Relaxed structures: Ru2Ni

Biaxial strain was applied to Ru2Ni in the (100) plane. Positive strain is tensile. Indices refer to the conventional cell of the ordered crystal (P4/nmm). On the cubic axes of the simpler crystal in which Ru and Ni aren't told apart, (100) is of the type {110}. The atoms and the rest of the lattice relaxed, so that the only stress is the imposed one.

Ru2Ni (P4/nmm), relaxed in r2SCAN (VASP):
{"group": "P4/nmm", "origin": 2, "cell": {"a": 2.65, "c": 10.793}, "sites": [["Ni", "2c", 0.25, 0.25, 0.4256], ["Ru", "2c", 0.25, 0.25, 0.0911], ["Ru", "2c", 0.25, 0.25, 0.7365]]}

Ru2Ni (P4/nmm), -2% biaxial strain in the (100) plane, relaxed in r2SCAN (VASP):
{"group": "Pmmn", "origin": 2, "cell": {"a": 2.597, "b": 2.689, "c": 10.578}, "sites": [["Ni", "2b", 0.25, 0.75, 0.4271], ["Ru", "2b", 0.25, 0.75, 0.0913], ["Ru", "2b", 0.25, 0.75, 0.7345]]}

Ru2Ni (P4/nmm), -2% biaxial strain in the (100) plane, relaxed in PBEsol (VASP):
{"group": "Pmmn", "origin": 2, "cell": {"a": 2.581, "b": 2.672, "c": 10.545}, "sites": [["Ni", "2b", 0.25, 0.75, 0.4265], ["Ru", "2b", 0.25, 0.75, 0.091], ["Ru", "2b", 0.25, 0.75, 0.7352]]}

Ru2Ni (P4/nmm), -1% biaxial strain in the (100) plane, relaxed in r2SCAN (VASP):
{"group": "Pmmn", "origin": 2, "cell": {"a": 2.623, "b": 2.668, "c": 10.686}, "sites": [["Ni", "2b", 0.25, 0.75, 0.4264], ["Ru", "2b", 0.25, 0.75, 0.0912], ["Ru", "2b", 0.25, 0.75, 0.7356]]}

Ru2Ni (P4/nmm), -1% biaxial strain in the (100) plane, relaxed in PBEsol (VASP):
{"group": "Pmmn", "origin": 2, "cell": {"a": 2.608, "b": 2.651, "c": 10.652}, "sites": [["Ni", "2b", 0.25, 0.75, 0.4257], ["Ru", "2b", 0.25, 0.75, 0.0909], ["Ru", "2b", 0.25, 0.75, 0.7363]]}

Ru2Ni (P4/nmm), +1% biaxial strain in the (100) plane, relaxed in r2SCAN (VASP):
{"group": "Pmmn", "origin": 2, "cell": {"a": 2.634, "b": 2.676, "c": 10.902}, "sites": [["Ni", "2b", 0.25, 0.75, 0.4249], ["Ru", "2b", 0.25, 0.75, 0.091], ["Ru", "2b", 0.25, 0.75, 0.7375]]}

Ru2Ni (P4/nmm), +1% biaxial strain in the (100) plane, relaxed in PBEsol (VASP):
{"group": "Pmmn", "origin": 2, "cell": {"a": 2.619, "b": 2.66, "c": 10.868}, "sites": [["Ni", "2b", 0.25, 0.75, 0.4243], ["Ru", "2b", 0.25, 0.75, 0.0907], ["Ru", "2b", 0.25, 0.75, 0.7382]]}

Ru2Ni (P4/nmm), +2% biaxial strain in the (100) plane, relaxed in r2SCAN (VASP):
{"group": "Pmmn", "origin": 2, "cell": {"a": 2.619, "b": 2.703, "c": 11.01}, "sites": [["Ni", "2b", 0.25, 0.75, 0.4243], ["Ru", "2b", 0.25, 0.75, 0.091], ["Ru", "2b", 0.25, 0.75, 0.7384]]}

Ru2Ni (P4/nmm), +2% biaxial strain in the (100) plane, relaxed in PBEsol (VASP):
{"group": "Pmmn", "origin": 2, "cell": {"a": 2.605, "b": 2.687, "c": 10.975}, "sites": [["Ni", "2b", 0.25, 0.75, 0.4236], ["Ru", "2b", 0.25, 0.75, 0.0906], ["Ru", "2b", 0.25, 0.75, 0.7391]]}

Ru2Ni (P4/nmm), +2% biaxial strain in the (100) plane, other dimensions held, relaxed in r2SCAN (VASP):
{"group": "Pmmn", "origin": 2, "cell": {"a": 2.65, "b": 2.703, "c": 11.01}, "sites": [["Ni", "2b", 0.25, 0.75, 0.424], ["Ru", "2b", 0.25, 0.75, 0.0912], ["Ru", "2b", 0.25, 0.75, 0.739]]}

Ru2Ni (P4/nmm), +2% biaxial strain in the (100) plane, other dimensions held, relaxed in PBEsol (VASP):
{"group": "Pmmn", "origin": 2, "cell": {"a": 2.634, "b": 2.687, "c": 10.975}, "sites": [["Ni", "2b", 0.25, 0.75, 0.4233], ["Ru", "2b", 0.25, 0.75, 0.0909], ["Ru", "2b", 0.25, 0.75, 0.7397]]}
